Relaxed structures: IrAu2Zn5

One point defect at a time was put into IrAu2Zn5: Ir-on-Zn antisite (next to 4 Ir and 8 Zn); Ir-on-Zn antisite (next to 4 Au, 2 Ir and 6 Zn); Au vacancy. The perfect cell has 32 atoms. Its lattice was held, and the atoms relaxed.

IrAu2Zn5 (C2/m), relaxed in r2SCAN+rVV10:
{"group": "C2/m", "cell": {"a": 5.656, "b": 5.656, "c": 7.762, "beta": 111.37}, "sites": [["Au", "4i", 0.2478, 0, 0.4952], ["Ir", "2a", 0, 0, 0], ["Zn", "2b", 0, 0.5, 0], ["Zn", "8j", 0.1314, 0.2498, 0.7628]]}

A neutral Ir-on-Zn antisite (next to 4 Ir and 8 Zn) in IrAu2Zn5 (C2/m), 32-atom cell, relaxed in r2SCAN:
{"group": "C2/m", "cell": {"a": 11.364, "b": 11.364, "c": 7.796, "beta": 111.37}, "sites": [["Au", "4i", 0.1261, 0, 0.5085], ["Au", "4i", 0.1297, 0.5, 0.5145], ["Au", "8j", 0.1234, 0.2489, 0.4936], ["Ir", "2a", 0, 0, 0], ["Ir", "4g", 0, 0.2597, 0], ["Ir", "4i", 0.2396, 0.5, 0.9961], ["Zn", "2b", 0, 0.5, 0], ["Zn", "4e", 0.25, 0.25, 0], ["Zn", "8j", 0.0643, 0.3732, 0.7577], ["Zn", "8j", 0.067, 0.123, 0.7727], ["Zn", "8j", 0.1791, 0.1243, 0.2275], ["Zn", "8j", 0.1868, 0.3745, 0.2419]]}

A neutral Ir-on-Zn antisite (next to 4 Ir and 8 Zn) in IrAu2Zn5 (C2/m), 32-atom cell, relaxed in PBEsol:
{"group": "C2/m", "cell": {"a": 11.27, "b": 11.27, "c": 7.791, "beta": 111.2}, "sites": [["Au", "4i", 0.1265, 0, 0.509], ["Au", "4i", 0.1295, 0.5, 0.5146], ["Au", "8j", 0.1234, 0.2491, 0.4936], ["Ir", "2a", 0, 0, 0], ["Ir", "4g", 0, 0.259, 0], ["Ir", "4i", 0.2402, 0.5, 0.9969], ["Zn", "2b", 0, 0.5, 0], ["Zn", "4e", 0.25, 0.25, 0], ["Zn", "8j", 0.0642, 0.3733, 0.7575], ["Zn", "8j", 0.0665, 0.1231, 0.7707], ["Zn", "8j", 0.1798, 0.1243, 0.2294], ["Zn", "8j", 0.1866, 0.3744, 0.2424]]}

A neutral Ir-on-Zn antisite (next to 4 Au, 2 Ir and 6 Zn) in IrAu2Zn5 (C2/m), 32-atom cell, relaxed in r2SCAN:
32
Lattice="-2.0089 -2.0089 7.2595 8.0354 0 0 0 8.0354 0" pbc="T T T"
Zn 2.081 1.998 0.031
Ir 0.031 4.045 0.046
Zn 2.022 6.033 0.025
Zn 5.995 6.048 0.002
Ir 0.028 8.014 0.064
Zn 5.91 0.067 1.711
Zn -0.002 2.011 1.681
Ir 4.028 2.006 1.719
Zn 2.125 3.941 1.739
Zn 5.919 3.94 1.668
Zn -0.006 6.028 1.716
Zn 2.124 0.075 1.761
Zn 4.017 6.026 1.754
Au -0.018 4.011 3.433
Au -0.01 0.011 3.453
Au 2.003 6.034 3.642
Au 6.041 6.039 3.637
Au 4.033 0.002 3.722
Au 4.052 4.026 3.674
Au 2.005 2.007 3.794
Au 6.047 2.004 3.779
Zn 1.964 4.047 5.435
Zn -0.034 1.989 5.516
Zn -0.036 6.042 5.488
Zn 4.052 6.024 5.536
Zn 1.978 -0.031 5.551
Zn 6.049 -0.024 5.632
Zn 4.058 2.009 5.588
Zn 6.043 4.049 5.566
Ir 1.979 2.108 7.125
Ir 1.973 5.92 7.146
Zn 3.947 -0.029 7.257

A neutral Ir-on-Zn antisite (next to 4 Au, 2 Ir and 6 Zn) in IrAu2Zn5 (C2/m), 32-atom cell, relaxed in PBEsol:
32
Lattice="-1.9922 -1.9922 7.2642 7.9689 0 0 0 7.9689 0" pbc="T T T"
Zn 2.046 1.987 0.024
Zn 5.932 1.964 0
Ir 0.031 4.009 0.045
Zn 2 5.981 0.022
Zn 5.952 5.995 0.004
Ir 0.022 7.95 0.062
Zn 5.869 0.059 1.721
Zn 0.002 1.994 1.699
Ir 3.993 1.99 1.703
Zn 2.099 3.916 1.747
Zn 5.877 3.914 1.679
Zn -0.003 5.977 1.725
Zn 2.096 0.069 1.761
Zn 3.983 5.976 1.767
Au -0.016 3.978 3.444
Au -0.011 0.01 3.461
Au 3.997 0.005 3.702
Au 4.013 3.988 3.662
Au 1.984 5.989 3.665
Au 5.99 5.986 3.656
Au 1.991 1.985 3.787
Au 5.991 1.989 3.77
Zn 1.953 4.01 5.434
Zn -0.032 1.975 5.51
Zn -0.033 5.992 5.495
Zn 4.016 5.974 5.531
Zn 1.97 -0.026 5.564
Zn 5.997 -0.022 5.612
Zn 4.021 1.991 5.582
Zn 5.991 4.011 5.561
Ir 1.962 2.097 7.142
Ir 1.962 5.866 7.162

A neutral Au vacancy in IrAu2Zn5 (C2/m), 32-atom cell, relaxed in r2SCAN:
31
Lattice="-2.0089 -2.0089 7.2595 8.0354 0 0 0 8.0354 0" pbc="T T T"
Ir 0.011 0.011 0.01
Zn 2.028 2.028 0.017
Zn 6.006 2.028 0.01
Zn 2.028 6.006 0.01
Zn 2.022 0.001 1.726
Zn 6.014 -0.011 1.709
Zn 0.001 2.022 1.726
Zn -0.011 6.014 1.709
Zn 4.018 2.074 1.784
Zn 2.074 4.018 1.784
Zn 5.963 4.027 1.768
Zn 4.027 5.963 1.768
Au -0.004 -0.004 3.563
Au 4.022 -0.002 3.57
Au -0.002 4.022 3.57
Au 2.076 2.076 3.685
Au 5.96 2.082 3.667
Au 2.082 5.96 3.667
Au 5.962 5.962 3.691
Zn 1.991 -0.004 5.506
Zn 6.041 -0.001 5.519
Zn -0.004 1.991 5.506
Zn 4.024 2.027 5.52
Zn 2.027 4.024 5.52
Zn 6.006 4.021 5.535
Zn -0.001 6.041 5.519
Zn 4.021 6.006 5.535
Ir 2 -2.001 7.246
Ir -2.001 2 7.246
Ir 1.999 1.999 7.247
Zn 3.995 3.995 7.244

A neutral Au vacancy in IrAu2Zn5 (C2/m), 32-atom cell, relaxed in PBEsol:
31
Lattice="-1.9922 -1.9922 7.2642 7.9689 0 0 0 7.9689 0" pbc="T T T"
Ir 0.009 0.009 0
Zn 2.009 2.009 0.013
Zn 5.958 2.009 0.008
Zn 2.009 5.958 0.008
Zn 1.999 0.001 1.732
Zn 5.97 -0.008 1.72
Zn 0.001 1.999 1.732
Zn -0.008 5.97 1.72
Zn 3.985 2.062 1.792
Zn 2.062 3.985 1.792
Zn 5.909 3.992 1.778
Zn 3.992 5.909 1.778
Au -0.003 -0.003 3.565
Au 3.987 -0.001 3.553
Au -0.001 3.987 3.553
Au 2.053 2.053 3.694
Au 5.918 2.057 3.678
Au 2.057 5.918 3.678
Au 5.918 5.918 3.7
Zn 1.981 -0.005 5.504
Zn 5.986 0.002 5.514
Zn -0.005 1.981 5.504
Zn 3.991 2.017 5.518
Zn 2.017 3.991 5.518
Zn 5.95 3.984 5.528
Zn 0.002 5.986 5.514
Zn 3.984 5.95 5.528
Ir 1.984 -1.984 7.257
Ir -1.984 1.984 7.257
Ir 1.982 1.982 7.252
Zn 3.965 3.965 7.258

A neutral Au vacancy in IrAu2Zn5 (C2/m), 32-atom cell, relaxed in r2SCAN+rVV10:
31
Lattice="-1.9996 -1.9996 7.2287 7.9983 0 0 0 7.9983 0" pbc="T T T"
Ir 0.011 0.011 0.008
Zn 2.017 2.017 0.016
Zn 5.979 2.018 0.008
Zn 2.018 5.979 0.008
Zn 2.011 0.001 1.724
Zn 5.987 -0.009 1.707
Zn 0.001 2.011 1.724
Zn -0.009 5.987 1.707
Zn 3.999 2.068 1.78
Zn 2.068 3.999 1.78
Zn 5.932 4.007 1.764
Zn 4.007 5.932 1.764
Au -0.004 -0.004 3.547
Au 4.003 -0.001 3.553
Au -0.001 4.003 3.553
Au 2.065 2.065 3.672
Au 5.934 2.071 3.652
Au 2.071 5.934 3.652
Au 5.934 5.934 3.674
Zn 1.984 -0.006 5.479
Zn 6.011 -0.001 5.49
Zn -0.006 1.984 5.479
Zn 4.007 2.024 5.493
Zn 2.024 4.007 5.493
Zn 5.973 4.001 5.507
Zn -0.001 6.011 5.49
Zn 4.001 5.973 5.507
Ir 1.99 -1.991 7.219
Ir -1.991 1.99 7.219
Ir 1.989 1.989 7.212
Zn 3.978 3.978 7.218
